Relaxed structures: NbW2MoS8

One point defect at a time was put into NbW2MoS8: Nb-on-S antisite (next to 2 Mo and 1 W); S-on-W antisite (site 1 of 2); W vacancy (site 2 of 2). The perfect cell has 24 atoms. Its lattice was held, and the atoms relaxed.

A neutral Nb-on-S antisite (next to 2 Mo and 1 W) in NbW2MoS8 (Pmm2), 24-atom cell, relaxed in r2SCAN+D3(BJ):
24
Lattice="0 -6.4236 0 5.5721 3.2118 0 0 0 12.2315" pbc="T T T"
W 3.662 -3.212 0.092
W 3.637 0 0.145
Mo 0.908 -4.835 0.178
Mo 0.908 -1.588 0.178
S 4.556 -1.634 1.649
S 4.556 1.634 1.649
S 1.867 -3.212 1.665
Nb 1.907 0 2.538
S 0.95 -4.831 4.302
S 0.95 -1.592 4.302
S 3.766 0 4.344
S 3.774 -3.212 4.362
Nb 1.909 -3.212 5.909
W 4.679 -1.628 5.898
Nb 1.89 0 5.925
W 4.679 1.628 5.898
S 0.932 -4.814 7.49
S 3.784 -3.212 7.482
S 0.932 -1.61 7.49
S 3.79 0 7.457
S 1.798 -3.212 10.83
S 4.612 -1.595 10.826
S 4.612 1.595 10.826
S 1.805 0 10.88

A neutral Nb-on-S antisite (next to 2 Mo and 1 W) in NbW2MoS8 (Pmm2), 24-atom cell, relaxed in PBE+D3(BJ):
24
Lattice="0 -6.3852 0 5.5374 3.1926 0 0 0 11.9727" pbc="T T T"
Mo 0.913 -4.805 0.128
W 3.653 -3.193 0.051
Mo 0.913 -1.58 0.128
W 3.627 0 0.098
S 1.865 -3.193 1.636
S 4.545 -1.624 1.622
S 4.545 1.624 1.622
Nb 1.884 0 2.514
S 0.933 -4.793 4.208
S 0.933 -1.592 4.208
S 3.736 0 4.247
S 3.739 -3.193 4.257
Nb 1.886 -3.193 5.823
W 4.641 -1.617 5.813
Nb 1.865 0 5.834
W 4.641 1.617 5.813
S 0.918 -4.786 7.419
S 3.748 -3.193 7.412
S 0.918 -1.599 7.419
S 3.751 0 7.385
S 1.794 -3.193 10.514
S 4.599 -1.581 10.51
S 4.599 1.581 10.51
S 1.803 0 10.555

A neutral S-on-W antisite (site 1 of 2) in NbW2MoS8 (Pmm2), 24-atom cell, relaxed in r2SCAN+D3(BJ):
{"group": "Amm2", "cell": {"a": 12.232, "b": 6.424, "c": 11.144}, "sites": [["Mo", "2a", 0, 0, 0.3352], ["Mo", "2a", 0, 0, 0.8355], ["Nb", "4e", 0.5, 0.238, 0.9189], ["S", "2b", 0.5, 0, 0.6005], ["S", "4c", 0.1257, 0, 0.6678], ["S", "4c", 0.1257, 0, 0.1672], ["S", "4c", 0.3644, 0, 0.847], ["S", "4c", 0.3729, 0, 0.3293], ["S", "8f", 0.1261, 0.2497, 0.4184], ["S", "8f", 0.3724, 0.2441, 0.0907], ["W", "2b", 0.5, 0, 0.1644], ["W", "4d", 0, 0.2497, 0.5838]]}

A neutral S-on-W antisite (site 1 of 2) in NbW2MoS8 (Pmm2), 24-atom cell, relaxed in PBE+D3(BJ):
{"group": "Amm2", "cell": {"a": 11.973, "b": 6.385, "c": 11.075}, "sites": [["Mo", "2a", 0, 0, 0.3348], ["Mo", "2a", 0, 0, 0.8352], ["Nb", "4e", 0.5, 0.2395, 0.9184], ["S", "2b", 0.5, 0, 0.6016], ["S", "4c", 0.1295, 0, 0.6679], ["S", "4c", 0.1296, 0, 0.1672], ["S", "4c", 0.3611, 0, 0.846], ["S", "4c", 0.3685, 0, 0.3306], ["S", "8f", 0.1299, 0.2497, 0.4178], ["S", "8f", 0.3687, 0.2443, 0.0909], ["W", "2b", 0.5, 0, 0.1662], ["W", "4d", 0, 0.2496, 0.5836]]}

A neutral W vacancy (site 2 of 2) in NbW2MoS8 (Pmm2), 24-atom cell, relaxed in r2SCAN+D3(BJ):
{"group": "Amm2", "cell": {"a": 12.232, "b": 6.424, "c": 11.144}, "sites": [["Mo", "4d", 0, 0.2386, 0.0825], ["Nb", "2b", 0.5, 0, 0.163], ["Nb", "2b", 0.5, 0, 0.6624], ["S", "4c", 0.1229, 0, 0.6687], ["S", "4c", 0.1265, 0, 0.1634], ["S", "4c", 0.3738, 0, 0.3342], ["S", "4c", 0.374, 0, 0.8343], ["S", "8f", 0.1258, 0.2426, 0.9204], ["S", "8f", 0.3707, 0.2499, 0.5794], ["W", "2a", 0, 0, 0.8417], ["W", "4e", 0.5, 0.2499, 0.9174]]}

A neutral W vacancy (site 2 of 2) in NbW2MoS8 (Pmm2), 24-atom cell, relaxed in PBE+D3(BJ):
{"group": "Amm2", "cell": {"a": 11.973, "b": 6.385, "c": 11.075}, "sites": [["Mo", "4d", 0, 0.2416, 0.0834], ["Nb", "2b", 0.5, 0, 0.1635], ["Nb", "2b", 0.5, 0, 0.663], ["S", "4c", 0.1274, 0, 0.6686], ["S", "4c", 0.1293, 0, 0.1647], ["S", "4c", 0.3697, 0, 0.334], ["S", "4c", 0.3698, 0, 0.8341], ["S", "8f", 0.1289, 0.2451, 0.92], ["S", "8f", 0.3669, 0.2498, 0.5795], ["W", "2a", 0, 0, 0.84], ["W", "4e", 0.5, 0.2499, 0.4168]]}
